Relaxed structures: NiSi

A uniaxial stress strained NiSi along [111]. Positive strain is tensile. The atoms and the rest of the lattice relaxed, so that the only stress is the imposed one.

NiSi (P213), -1.5% uniaxial strain along [111], relaxed in PBE (VASP):
{"group": "R3", "cell": {"a": 6.423, "c": 7.709}, "sites": [["Ni", "3a", 0, 0, 0.3509], ["Ni", "9b", 0.0976, 0.6984, 0.5493], ["Si", "3a", 0, 0, 0.6546], ["Si", "9b", 0.0375, 0.2699, 0.1155]]}

NiSi (P213), -3% uniaxial strain along [111], relaxed in PBE (VASP):
{"group": "R3", "cell": {"a": 6.459, "c": 7.591}, "sites": [["Ni", "3a", 0, 0, 0.8503], ["Ni", "9b", 0.0955, 0.6987, 0.0492], ["Si", "3a", 0, 0, 0.1562], ["Si", "9b", 0.0368, 0.271, 0.6153]]}

NiSi (P213), -4.5% uniaxial strain along [111], relaxed in PBE (VASP):
{"group": "R3", "cell": {"a": 6.499, "c": 7.474}, "sites": [["Ni", "3a", 0, 0, 0.3494], ["Ni", "9b", 0.092, 0.6992, 0.5492], ["Si", "3a", 0, 0, 0.6586], ["Si", "9b", 0.0357, 0.2725, 0.1148]]}

NiSi (P213), -4.5% uniaxial strain along [111], other dimensions held, relaxed in PBE (VASP):
{"group": "R3", "cell": {"a": 6.39, "c": 7.474}, "sites": [["Ni", "3a", 0, 0, 0.3492], ["Ni", "9b", 0.0949, 0.6995, 0.5495], ["Si", "3a", 0, 0, 0.6565], ["Si", "9b", 0.0361, 0.2714, 0.1153]]}
